Relaxed structures: Cu2CdSnSSe3

In Cu2CdSnSSe3, one Se atom in 12 (site 2 of 2) was replaced by As or Te. All runs used one cell of 32 atoms, in which the atoms and the lattice relaxed.

Cu2CdSnSSe3 (Cm), relaxed in r2SCAN0:
{"group": "Cm", "cell": {"a": 8.159, "b": 8.188, "c": 6.946, "beta": 125.62}, "sites": [["Cd", "2a", 0.4854, 0, 0.4795], ["Cu", "4b", 0.0002, 0.236, 0], ["S", "2a", 0.1007, 0, 0.2214], ["Se", "2a", 0.1153, 0.5, 0.2082], ["Se", "4b", 0.1326, 0.2433, 0.7625], ["Sn", "2a", 0.4973, 0.5, 0.4861]]}

Cu2CdSnSSe3 (Cm), relaxed in HSE06:
{"group": "Cm", "cell": {"a": 8.202, "b": 8.232, "c": 6.988, "beta": 125.61}, "sites": [["Cd", "2a", 0.486, 0, 0.4798], ["Cu", "4b", 0.4997, 0.2641, 0.9999], ["S", "2a", 0.1013, 0, 0.2208], ["Se", "2a", 0.115, 0.5, 0.2075], ["Se", "4b", 0.1325, 0.2435, 0.7632], ["Sn", "2a", 0.4978, 0.5, 0.486]]}

As substituting for Se (site 2 of 2) in Cu2CdSnSSe3 (Cm), 1 in 12, relaxed in r2SCAN:
32
Lattice="0.0113 8.1848 -0.0001 -8.109 -4.1036 5.6837 8.1612 -4.0811 5.6695" pbc="T T T"
Cu 0 6.234 0.005
S -0.047 -0.007 1.186
Se 0.11 4.078 1.152
Sn -1.958 -0.013 2.748
Cd -2.006 4.079 2.725
Cd 2.017 -0.083 2.752
Sn 2.098 4.21 2.83
Se 2.067 2.084 4.304
Se -6.075 -2.089 4.356
Se -1.994 -2.018 4.37
Se 6.119 -2.008 4.362
Se -1.989 1.99 4.361
Se 6.124 2.003 4.356
Se -6.065 2.071 4.366
As 2.061 -2.014 4.463
Cu 0.057 -2.168 5.671
Cu -4.041 -1.941 5.672
Cu 4.072 -1.902 5.673
Cu -4.026 1.907 5.688
Cu 4.061 1.946 5.659
Cu 0.071 2.167 5.66
Se -3.965 -4.102 6.804
Se 4.183 -4.075 6.81
Se 0.095 0.015 6.843
S -0.04 -4.097 6.886
S -4.108 -0.022 6.891
S 4.064 0.033 6.906
Sn -1.972 -4.106 8.428
Cd 2.042 -4.083 8.376
Cd -2.06 -0.015 8.401
Sn 2.121 -0.003 8.429
Cu 0.053 -6.257 11.351

As substituting for Se (site 2 of 2) in Cu2CdSnSSe3 (Cm), 1 in 12, relaxed in PBEsol:
32
Lattice="0.0144 8.1092 -0.0005 -8.0405 -4.0692 5.6566 8.0878 -4.0406 5.6405" pbc="T T T"
Se 0.098 4.04 1.127
S -0.024 -0.011 1.162
Cd 2.002 -0.084 2.729
Sn -1.939 -0.019 2.733
Cd -1.986 4.037 2.714
Sn 2.083 4.178 2.815
Se 2.047 2.047 4.296
Se -6.027 -2.055 4.355
Se -1.984 -2.021 4.369
Se 6.064 -2.01 4.36
Se -6.015 2.029 4.364
Se -1.974 1.985 4.361
Se 6.067 2.001 4.353
As 2.039 -1.977 4.469
Cu 8.089 -2.132 5.64
Cu -4.012 -1.926 5.645
Cu 4.024 1.939 5.629
Cu 0.068 2.145 5.629
Cu 8.088 2.134 5.64
Cu 0.036 -2.14 5.658
Cu 4.051 -1.871 5.658
Cu -3.993 1.889 5.657
Se 4.128 -4.028 6.748
Se -3.949 -4.069 6.75
S -0.02 -4.059 6.828
S -4.058 -0.024 6.841
Se 0.078 0.016 6.785
S 4.049 0.044 6.852
Cd 2.024 -4.048 8.332
Sn -1.951 -4.074 8.387
Cd -2.041 -0.021 8.358
Sn 2.105 -0.004 8.386

Te substituting for Se (site 2 of 2) in Cu2CdSnSSe3 (Cm), 1 in 12, relaxed in r2SCAN:
32
Lattice="0.0017 8.2243 0.0098 -8.1744 -4.107 5.6868 8.2406 -4.1036 5.6781" pbc="T T T"
Se 0.076 4.089 1.128
S -0.076 -0.01 1.165
Cd 2.03 0.09 2.609
Sn 2.117 4.075 2.706
Sn -1.97 -0.014 2.766
Cd -2.032 4.108 2.756
Se 2.084 2.095 4.349
Se -6.125 -2.095 4.365
Se -2.034 -2.02 4.376
Te 2.083 -2.027 4.423
Se 6.2 -2.02 4.37
Se -2.005 2.002 4.373
Se 6.177 2.006 4.368
Se -6.121 2.092 4.377
Cu -4.086 -1.948 5.664
Cu -4.067 1.92 5.677
Cu 4.125 1.961 5.681
Cu 0.041 2.199 5.684
Cu -0.079 -2.142 5.795
Cu 4.247 -1.902 5.797
Se -3.964 -4.12 6.788
S -0.039 -4.113 6.928
Se 4.237 -4.104 6.86
S -4.11 -0.022 6.872
Se 0.098 0.047 6.883
S 4.111 0.055 6.946
Cd 2.066 -4.1 8.407
Cd -2.069 0.003 8.435
Sn -1.985 -4.118 8.451
Sn 2.148 0.009 8.457
Cu 0.072 -6.28 11.348
Cu 0.061 -1.946 11.358

Te substituting for Se (site 2 of 2) in Cu2CdSnSSe3 (Cm), 1 in 12, relaxed in PBEsol:
32
Lattice="0.0029 8.1532 0.0089 -8.1041 -4.0733 5.6539 8.1669 -4.0675 5.6429" pbc="T T T"
S -0.055 -0.009 1.139
Se 0.064 4.055 1.099
Cd 2.014 0.087 2.596
Sn 2.102 4.037 2.691
Cd -2.01 4.069 2.735
Sn -1.948 -0.016 2.752
Se 2.062 2.059 4.346
Se -6.077 -2.06 4.358
Se -2.021 -2.024 4.37
Te 2.06 -1.998 4.416
Se 6.141 -2.023 4.362
Se -1.992 2.001 4.37
Se 6.122 2.007 4.363
Se -6.07 2.055 4.373
Cu -4.055 -1.933 5.629
Cu -4.036 1.905 5.643
Cu 4.086 1.951 5.643
Cu 0.037 2.178 5.647
Cu -0.086 -2.125 5.764
Cu 4.21 -1.883 5.764
Se -3.946 -4.085 6.726
Se 4.185 -4.066 6.796
S -4.056 -0.022 6.812
Se 0.084 0.046 6.816
S -0.022 -4.08 6.868
S 4.095 0.06 6.882
Sn -1.967 -4.084 8.403
Cd 2.048 -4.064 8.353
Cd -2.05 -0.001 8.378
Sn 2.133 0.008 8.406
Cu 0.066 -6.225 11.277
Cu 0.057 -1.93 11.288

Te substituting for Se (site 2 of 2) in Cu2CdSnSSe3 (Cm), 1 in 12, relaxed in r2SCAN0:
32
Lattice="0.0008 8.2292 0.0113 -8.1529 -4.1075 5.6723 8.2214 -4.1059 5.6658" pbc="T T T"
S -0.099 -0.009 1.209
Se 0.094 4.089 1.158
Cd 2.029 0.084 2.605
Cd -2.026 4.113 2.748
Sn 2.106 4.082 2.709
Sn -1.972 -0.01 2.762
Se -6.108 -2.11 4.32
Se -2.021 -2.002 4.324
Se 6.181 -2.004 4.321
Se -1.996 1.988 4.323
Se 6.161 1.99 4.32
Se -6.104 2.115 4.329
Se 2.08 2.109 4.296
Te 2.08 -2.042 4.388
Cu -4.066 -1.946 5.644
Cu -4.052 1.926 5.662
Cu 4.113 1.963 5.665
Cu 0.048 2.195 5.668
Cu -0.075 -2.141 5.781
Cu 4.238 -1.906 5.784
Se -3.932 -4.118 6.805
Se 4.243 -4.108 6.875
S -4.119 -0.021 6.899
Se 0.119 0.046 6.901
S -0.055 -4.116 6.954
S 4.076 0.053 6.976
Sn -1.981 -4.118 8.434
Cd 2.064 -4.1 8.392
Cd -2.059 0.005 8.415
Sn 2.138 0.014 8.445
Cu 0.07 -6.279 11.314
Cu 0.062 -1.95 11.331

Te substituting for Se (site 2 of 2) in Cu2CdSnSSe3 (Cm), 1 in 12, relaxed in HSE06:
32
Lattice="0.0018 8.2748 0.0108 -8.1987 -4.1317 5.7067 8.2654 -4.1281 5.6984" pbc="T T T"
S -0.092 -0.007 1.215
Se 0.093 4.113 1.161
Cd 2.04 0.081 2.629
Sn 2.119 4.102 2.724
Sn -1.982 -0.01 2.779
Cd -2.037 4.136 2.763
Se -6.144 -2.119 4.349
Se 6.213 -2.019 4.349
Se 6.195 2.006 4.349
Se 2.091 2.117 4.327
Te 2.089 -2.055 4.419
Se -2.037 -2.017 4.354
Se -2.011 2.004 4.353
Se -6.139 2.123 4.359
Cu -4.092 -1.956 5.678
Cu -4.077 1.938 5.696
Cu 4.136 1.974 5.696
Cu 0.045 2.206 5.701
Cu -0.08 -2.158 5.811
Cu 4.258 -1.916 5.814
Se -3.959 -4.14 6.845
Se 4.262 -4.128 6.91
S -4.138 -0.02 6.939
Se 0.119 0.042 6.933
S -0.051 -4.14 6.992
S 4.104 0.052 7.009
Cd 2.076 -4.122 8.442
Sn -1.99 -4.141 8.484
Cd -2.068 0.004 8.462
Sn 2.151 0.013 8.493
Cu 0.067 -6.314 11.38
Cu 0.061 -1.958 11.398
